BaPbOS (R3m)

BaPbOS was modelled from BaSrOS (R3m; itself made from BaO by substitution) by replacing Sr by Pb.

We optimised the atoms and lattice with plane-wave PBE in VASP, keeping the symmetry. We then ran the hybrid HSE06@PBE (GPAW) on the result. For comparison we relaxed it with the machine-learned potential SevenNet-l3i5+D3(BJ).

Computing times, on virtual CPUs of a shared server
Method | k-points | One run
PBE (VASP) | 8×8×8 | not given
revTPSS (VASP) | 8×8×8 | not given
HSE06@PBE (GPAW) | 5×5×5 | 6.7 min on 6 CPUs
SevenNet-l3i5+D3(BJ) | n/a | under 1 s on 1 CPU
One run is the wall time to compute the 4-atom cell from scratch, at fixed geometry with those k-points, plus any analysis of its bands, orbitals and charges, which differs between methods.

A machine-learned potential finds that this structure, once disturbed, distorts and gains at least 9 meV per atom. The HSE06@PBE k-mesh misses a band edge, which was reached by a step of 0.14 eV along the PBE bands. Spin-orbit coupling is left out of the properties listed below, though the crystal holds Pb. The formation energy's elemental references include the S8 molecule.

The crystal is trigonal (R3m). Its primitive cell in POSCAR format:
BaPbOS
1.0
2.0595 3.5671 0
-2.0595 3.5671 0
0 -2.3781 6.8229
O S Pb Ba
1 1 1 1
Direct
0.7436 0.7436 0.2307
0.2417 0.2417 0.7252
0.4958 0.4958 0.4873
0.0189 0.0189 0.0568

Property | Method and value
Band gap (eV) | PBE gives 1.92, HSE06@PBE gives 2.72
Formation energy (eV/atom) | PBE gives −1.488, SevenNet-l3i5+D3(BJ) gives −1.600
Volume per atom (Å³) | PBE gives 25.06, SevenNet-l3i5+D3(BJ) gives 24.46
Harmonic-mean electron mass (m_e) | PBE gives 0.295
Long-wavelength refractive index | PBE gives 2.64
Highest TO phonon at Γ (cm⁻¹) | PBE gives 285, SevenNet-l3i5+D3(BJ) gives 293

In PBE the gap is direct; the valence edge is mainly S p and O p; the conduction edge is mainly Pb p.

At 0 K, PBE finds it unstable against strain, though PBE in the program Quantum ESPRESSO finds no imaginary vibration at the zone centre.